Trigonal NbSi5C3Ge3 from first principles

NbSi5C3Ge3 was built from SnSi5C3Ge3 (P3m1; itself made from SiC by substitution) by replacing Sn by Nb.

We optimised the atoms and lattice with plane-wave PBE in GPAW, keeping the symmetry. For comparison we relaxed it with the machine-learned potential PET-OMAD-S.

Computing times, on virtual CPUs of a shared server
Method | k-points | One run
PBE (GPAW) | 9×9×2 | 1.9 min on 2 CPUs
r2SCAN (VASP) | 9×9×2 | not given
PET-OMAD-S | n/a | under 1 s on 1 CPU
One run is the wall time to compute the 12-atom cell from scratch, at fixed geometry with those k-points, plus any analysis of its bands, orbitals and charges, which differs between methods.

The density of states is a broadened average over interpolated bands, and can be 20% or more from the value at the Fermi level itself. The formation energy's elemental references include diamond-cubic C.

The crystal is trigonal (P3m1). Its primitive cell in POSCAR format:
NbSi5C3Ge3
1.0
0 1.7402 -3.0142
0 1.7402 3.0142
18.4145 0 0
C Si Ge Nb
3 5 3 1
Direct
0.6667 0.3333 0.2892
0.6667 0.3333 0.64
0 0 0.7744
0.6667 0.3333 0.1884
0.6667 0.3333 0.5354
0 0 0.6698
0.6667 0.3333 0.8033
0 0 0.9955
0 0 0.1259
0 0 0.4673
0.6667 0.3333 0.9348
0 0 0.3259

Property | PBE | PET-OMAD-S
Formation energy (eV/atom) | 0.337 | 0.284
Volume per atom (Å³) | 16.10 | 15.51
Density of states within 0.4 eV of E_F (states/eV per atom) | 0.29 | n/a

It has no band gap in PBE. The tight-binding model GFN1-xTB disagrees on the density of states within 0.4 eV of E_F, giving 0.54 states/eV per atom.

At 0 K, PET-OMAD-S finds it unstable, with imaginary vibration at the zone centre (down to 40i cm⁻¹). In PBE it is unstable against its elements.